Relaxed structures: Ta2C

In Ta2C, one Ta atom in 18 was replaced by Cu, Ru or Au. All runs used one cell of 27 atoms, in which the atoms and the lattice relaxed.

Cu substituting for Ta in Ta2C (P-3m1), 1 in 18, relaxed in r2SCAN:
{"group": "R3m", "cell": {"a": 9.308, "c": 14.783}, "sites": [["C", "9b", 0.1054, 0.5527, 0.5522], ["C", "9b", 0.1098, 0.5549, 0.2224], ["C", "9b", 0.1102, 0.5551, 0.8903], ["Cu", "3a", 0, 0, 0.978], ["Ta", "3a", 0, 0, 0.3088], ["Ta", "3a", 0, 0, 0.6382], ["Ta", "9b", 0.2163, 0.1082, 0.1366], ["Ta", "9b", 0.2193, 0.1097, 0.8056], ["Ta", "9b", 0.2216, 0.4431, 0.1382], ["Ta", "18c", 0.001, 0.329, 0.9732]]}

Cu substituting for Ta in Ta2C (P-3m1), 1 in 18, relaxed in PBEsol:
{"group": "R3m", "cell": {"a": 9.26, "c": 14.709}, "sites": [["C", "9b", 0.1061, 0.553, 0.5527], ["C", "9b", 0.1097, 0.5548, 0.2223], ["C", "9b", 0.1102, 0.5551, 0.8904], ["Cu", "3a", 0, 0, 0.9754], ["Ta", "3a", 0, 0, 0.3088], ["Ta", "3a", 0, 0, 0.638], ["Ta", "9b", 0.2162, 0.1081, 0.1368], ["Ta", "9b", 0.2194, 0.1097, 0.8055], ["Ta", "9b", 0.2217, 0.4433, 0.1384], ["Ta", "18c", 0.0008, 0.3292, 0.9732]]}

Cu substituting for Ta in Ta2C (P-3m1), 1 in 18, relaxed in r2SCAN+SOC:
{"group": "R3m", "cell": {"a": 9.305, "c": 14.773}, "sites": [["C", "9b", 0.1055, 0.5528, 0.5523], ["C", "9b", 0.1097, 0.5548, 0.2224], ["C", "9b", 0.1102, 0.5551, 0.8903], ["Cu", "3a", 0, 0, 0.9776], ["Ta", "3a", 0, 0, 0.3086], ["Ta", "3a", 0, 0, 0.6383], ["Ta", "9b", 0.2163, 0.1081, 0.1366], ["Ta", "9b", 0.2193, 0.1096, 0.8057], ["Ta", "9b", 0.2216, 0.4432, 0.1383], ["Ta", "18c", 0.001, 0.3292, 0.9732]]}

Cu substituting for Ta in Ta2C (P-3m1), 1 in 18, relaxed in HSE06:
{"group": "R3m", "cell": {"a": 9.295, "c": 14.776}, "sites": [["C", "9b", 0.1047, 0.5523, 0.552], ["C", "9b", 0.1099, 0.555, 0.2224], ["C", "9b", 0.1102, 0.5551, 0.8903], ["Cu", "3a", 0, 0, 0.9773], ["Ta", "3a", 0, 0, 0.3085], ["Ta", "3a", 0, 0, 0.6378], ["Ta", "9b", 0.2162, 0.1081, 0.137], ["Ta", "9b", 0.2194, 0.1097, 0.8061], ["Ta", "9b", 0.2214, 0.4428, 0.1386], ["Ta", "18c", 0.0009, 0.3289, 0.9728]]}

Ru substituting for Ta in Ta2C (P-3m1), 1 in 18, relaxed in r2SCAN:
{"group": "R3m", "cell": {"a": 9.311, "c": 14.738}, "sites": [["C", "9b", 0.1075, 0.5537, 0.5548], ["C", "9b", 0.1092, 0.5546, 0.2228], ["C", "9b", 0.1111, 0.2221, 0.2228], ["Ru", "3a", 0, 0, 0.9687], ["Ta", "3a", 0, 0, 0.3077], ["Ta", "3a", 0, 0, 0.639], ["Ta", "9b", 0.2197, 0.1099, 0.1367], ["Ta", "9b", 0.2208, 0.1104, 0.8052], ["Ta", "9b", 0.2222, 0.4444, 0.1383], ["Ta", "18c", 0.0012, 0.3314, 0.9738]]}

Ru substituting for Ta in Ta2C (P-3m1), 1 in 18, relaxed in PBEsol:
{"group": "R3m", "cell": {"a": 9.264, "c": 14.671}, "sites": [["C", "9b", 0.1082, 0.5541, 0.5551], ["C", "9b", 0.1093, 0.5547, 0.2227], ["C", "9b", 0.1111, 0.2222, 0.2228], ["Ru", "3a", 0, 0, 0.9676], ["Ta", "3a", 0, 0, 0.3076], ["Ta", "3a", 0, 0, 0.6389], ["Ta", "9b", 0.2199, 0.1099, 0.1369], ["Ta", "9b", 0.221, 0.1105, 0.8052], ["Ta", "9b", 0.2221, 0.111, 0.4718], ["Ta", "18c", 0.001, 0.3314, 0.9737]]}

Ru substituting for Ta in Ta2C (P-3m1), 1 in 18, relaxed in r2SCAN+SOC:
{"group": "R3m", "cell": {"a": 9.307, "c": 14.727}, "sites": [["C", "9b", 0.1075, 0.5537, 0.5548], ["C", "9b", 0.1092, 0.5546, 0.2228], ["C", "9b", 0.1111, 0.5555, 0.8894], ["Ru", "3a", 0, 0, 0.969], ["Ta", "3a", 0, 0, 0.3075], ["Ta", "3a", 0, 0, 0.6392], ["Ta", "9b", 0.2197, 0.1099, 0.1367], ["Ta", "9b", 0.2208, 0.1104, 0.8052], ["Ta", "9b", 0.2222, 0.1111, 0.4716], ["Ta", "18c", 0.0011, 0.3314, 0.9738]]}

Ru substituting for Ta in Ta2C (P-3m1), 1 in 18, relaxed in HSE06:
{"group": "R3m", "cell": {"a": 9.288, "c": 14.728}, "sites": [["C", "9b", 0.1076, 0.5538, 0.5551], ["C", "9b", 0.1094, 0.5547, 0.2226], ["C", "9b", 0.111, 0.222, 0.2227], ["Ru", "3a", 0, 0, 0.9674], ["Ta", "3a", 0, 0, 0.3074], ["Ta", "3a", 0, 0, 0.6386], ["Ta", "9b", 0.2204, 0.1102, 0.1373], ["Ta", "9b", 0.2208, 0.1104, 0.8055], ["Ta", "9b", 0.2221, 0.4442, 0.1385], ["Ta", "18c", 0.001, 0.3313, 0.9735]]}

Au substituting for Ta in Ta2C (P-3m1), 1 in 18, relaxed in r2SCAN:
{"group": "R3m", "cell": {"a": 9.336, "c": 14.852}, "sites": [["Au", "3a", 0, 0, 0.99], ["C", "9b", 0.102, 0.551, 0.5491], ["C", "9b", 0.1092, 0.5546, 0.2218], ["C", "9b", 0.1102, 0.5551, 0.8906], ["Ta", "3a", 0, 0, 0.309], ["Ta", "3a", 0, 0, 0.6371], ["Ta", "9b", 0.2167, 0.1084, 0.1386], ["Ta", "9b", 0.2197, 0.1099, 0.8044], ["Ta", "9b", 0.2217, 0.4434, 0.1382], ["Ta", "18c", 0.0007, 0.3295, 0.9726]]}

Au substituting for Ta in Ta2C (P-3m1), 1 in 18, relaxed in PBEsol:
{"group": "R3m", "cell": {"a": 9.286, "c": 14.773}, "sites": [["Au", "3a", 0, 0, 0.9879], ["C", "9b", 0.1029, 0.5514, 0.5499], ["C", "9b", 0.1092, 0.5546, 0.2218], ["C", "9b", 0.1103, 0.5551, 0.8907], ["Ta", "3a", 0, 0, 0.309], ["Ta", "3a", 0, 0, 0.6369], ["Ta", "9b", 0.2162, 0.1081, 0.1386], ["Ta", "9b", 0.2198, 0.1099, 0.8045], ["Ta", "9b", 0.2218, 0.4436, 0.1384], ["Ta", "18c", 0.0007, 0.3297, 0.9725]]}

Au substituting for Ta in Ta2C (P-3m1), 1 in 18, relaxed in r2SCAN+SOC:
{"group": "R3m", "cell": {"a": 9.332, "c": 14.839}, "sites": [["Au", "3a", 0, 0, 0.9898], ["C", "9b", 0.1022, 0.5511, 0.5492], ["C", "9b", 0.1092, 0.5546, 0.2219], ["C", "9b", 0.1102, 0.5551, 0.8905], ["Ta", "3a", 0, 0, 0.3088], ["Ta", "3a", 0, 0, 0.6371], ["Ta", "9b", 0.2166, 0.1083, 0.1385], ["Ta", "9b", 0.2197, 0.1099, 0.8045], ["Ta", "9b", 0.2217, 0.4435, 0.1383], ["Ta", "18c", 0.0008, 0.3296, 0.9726]]}

Au substituting for Ta in Ta2C (P-3m1), 1 in 18, relaxed in HSE06:
{"group": "R3m", "cell": {"a": 9.318, "c": 14.834}, "sites": [["Au", "3a", 0, 0, 0.9887], ["C", "9b", 0.1019, 0.551, 0.5494], ["C", "9b", 0.1094, 0.5547, 0.2219], ["C", "9b", 0.1103, 0.5552, 0.8905], ["Ta", "3a", 0, 0, 0.3086], ["Ta", "3a", 0, 0, 0.6367], ["Ta", "9b", 0.2165, 0.1083, 0.1386], ["Ta", "9b", 0.2198, 0.1099, 0.805], ["Ta", "9b", 0.2216, 0.4432, 0.1386], ["Ta", "18c", 0.0007, 0.3295, 0.9723]]}
